Ti3NbCo8 (R3m)

The starting structure is that of TiCo2 (Fd-3m), with 1/4 of the Ti replaced by Nb in one ordered arrangement.

Method
We optimised the atoms and lattice with plane-wave PBEsol in GPAW, keeping the symmetry. For comparison we relaxed it with the machine-learned potential MACE-MPA-0.

Computing times, on virtual CPUs of a shared server
Method | k-points | One run
PBEsol (GPAW) | 8×8×8 | 5.3 min on 8 CPUs
MACE-MPA-0 | n/a | under 1 s on 1 CPU
One run is the wall time to compute the 12-atom cell from scratch, at fixed geometry with those k-points, plus any analysis of its bands, orbitals and charges, which differs between methods.

The density of states is a broadened average over interpolated bands, and can be 20% or more from the value at the Fermi level itself. The properties listed below are for a state with no moment on Co.

Properties
Method | Formation energy (eV/atom) | Volume per atom (Å³) | Bulk modulus (GPa) | Density of states within 0.4 eV of E_F (states/eV per atom)
PBEsol | −0.310 | 11.90 | n/a | 1.42
MACE-MPA-0 | −0.270 | 12.58 | 195 | n/a

It has no band gap in PBEsol, and the states at the Fermi level are mainly Co d.

Stability
At 0 K, MACE-MPA-0 finds no imaginary vibration in a supercell of 48 atoms.

Structure
data_Ti3NbCo8
_symmetry_space_group_name_H-M 'R3m'
_symmetry_Int_Tables_number 160
_cell_length_a 4.657
_cell_length_b 4.657
_cell_length_c 22.816
_cell_angle_alpha 90
_cell_angle_beta 90
_cell_angle_gamma 120
loop_
_atom_site_label
_atom_site_fract_x
_atom_site_fract_y
_atom_site_fract_z
Ti1 0 0 0.9978
Ti2 0 0 0.5022
Ti3 0 0 0.6267
Co1 0.3334 0.1667 0.2292
Co2 0 0 0.3125
Co3 0.0018 0.5009 0.0624
Co4 0 0 0.8127
Nb1 0 0 0.1235